Orthorhombic AlBSbP from first principles

This crystal was derived from AlBN2 (P-4m2; itself made from BN by substitution) by replacing N by Sb, then replacing 50% of the Sb by P in an ordered pattern.

How was it computed?
VASP relaxed the cell in PBEsol, with PBE PAW potentials (B, Al, P, Sb), a 520 eV cutoff, Gaussian smearing of 0.02 eV. That geometry also served for the hybrid HSE06 (PySCF). A copy was also relaxed with the machine-learned potential MACE-MPA-0.

Computing times, on virtual CPUs of a shared server
Method | k-points | One run
PBEsol (VASP) | 5×5×5 | not given
mBJ (VASP) | 5×5×5 | not given
HSE06 (PySCF) | 3×3×3 | 28 min on 1 CPU
MACE-MPA-0 | n/a | under 1 s on 1 CPU
One run is the wall time to compute the 8-atom cell from scratch, at fixed geometry with those k-points, plus any analysis of its bands, orbitals and charges, which differs between methods.

The HSE06 k-mesh misses a band edge, which was reached by a step of 0.16 eV along the PBEsol bands. The formation energy's elemental references include orthorhombic P.

What does the calculation predict?
Property | PBEsol | HSE06 | MACE-MPA-0
Band gap (eV) | 0.17 | 0.85 | n/a
Formation energy (eV/atom) | 0.056 | n/a | 0.002
Volume per atom (Å³) | 18.99 | n/a | 19.44
Bulk modulus (GPa) | n/a | n/a | 79

What is known of its stability?
At 0 K, MACE-MPA-0 finds no imaginary vibration in a supercell of 64 atoms. In PBEsol it is unstable against its elements.

Where are the atoms?
The crystal is orthorhombic (I212121). Its primitive cell in extended XYZ format, in Å:
8
Lattice="3.7393 3.7393 0 3.6913 -3.6913 0 0.024 3.7153 -5.5028" pbc="T T T"
B 5.41 1.719 -2.751
B 2.044 2.044 -2.751
P 1.882 3.727 -3.839
P 3.727 1.882 -1.664
Sb 5.597 3.751 -3.971
Sb 3.703 -1.834 -1.532
Al 0.216 -0.216 0
Al 3.499 0.24 0

Al has 2 P at 2.35 and 2 Sb at 2.59 Å; B has 2 P at 2.01 and 2 Sb at 2.38 Å.